Monoclinic Mg2HfTiP3N from first principles

Mg2HfTiP3N was derived from Mg2HfTiN4 (P2/m) by replacing 75% of the N by P in an ordered pattern.

r2SCAN: meta-GGA DFT (VASP), gave the structure
PBEsol: plane-wave DFT (VASP), relaxed for itself
MACE-MPA-0: machine-learned potential, relaxed for itself

Computing times, on virtual CPUs of a shared Intel Xeon server
Method | k-points | One run
r2SCAN (VASP) | 7×6×6 | not given
PBEsol (VASP) | 7×6×6 | not given
HSE06 (VASP) | 4×3×3 | not given
MACE-MPA-0 | n/a | under 1 s on 1 CPU
PBEsol+DMFT (w2dynamics) | 6×6×6 | 19 min on 8 CPUs
One run is the wall time to compute the 16-atom cell from scratch, at fixed geometry with those k-points, plus any analysis of its bands, orbitals and charges, which differs between methods. DMFT's k-points and times are for primitive cells, which can have fewer atoms, and one run covers its bands and all the iterations of its loop.

A machine-learned potential finds that this structure, once disturbed, distorts and gains at least 124 meV per atom. The formation energy's elemental references include orthorhombic P. The density of states is a broadened average over interpolated bands, and can be 20% or more from the value at the Fermi level itself.

data_Mg2HfTiP3N
_symmetry_space_group_name_H-M 'C2/m'
_symmetry_Int_Tables_number 12
_cell_length_a 12.188
_cell_length_b 7.07
_cell_length_c 7.4
_cell_angle_alpha 90
_cell_angle_beta 123.73
_cell_angle_gamma 90
loop_
_atom_site_label
_atom_site_fract_x
_atom_site_fract_y
_atom_site_fract_z
P1 0.0007 0.2466 0.2475
P2 0.2504 0 0.7479
N1 0.2823 0 0.3607
Mg1 0.25 0.25 0
Mg2 0 0.5 0
Mg3 0 0 0
Ti1 0.25 0.25 0.5
Hf1 0 0 0.5
Hf2 0 0.5 0.5

Property | Method and value
Formation energy (eV/atom) | r2SCAN gives −0.893, PBEsol gives −0.782, MACE-MPA-0 gives −0.742
Volume per atom (Å³) | r2SCAN gives 16.57, PBEsol gives 16.28, MACE-MPA-0 gives 16.64
Bulk modulus (GPa) | MACE-MPA-0 gives 95
Density of states within 0.4 eV of E_F (states/eV per atom) | r2SCAN gives 0.15, PBEsol gives 0.21

It has no band gap in r2SCAN, and the states at the Fermi level are mainly Ti d and P p. Dynamical mean-field theory (PBEsol+DMFT in w2dynamics; U = 4.6 eV and J = 0.57 eV on Ti d; a static U of 6 eV on N p and 2 eV on P p) describes the paramagnet at 600 K. Such results depend on U and J, and some true Mott insulators stay metals. The paramagnet is a Fermi liquid. It has a mass enhancement of 1.1 and no large unscreened d moment.

At 0 K, MACE-MPA-0 finds it unstable, with imaginary vibration at the zone centre (down to 313i cm⁻¹).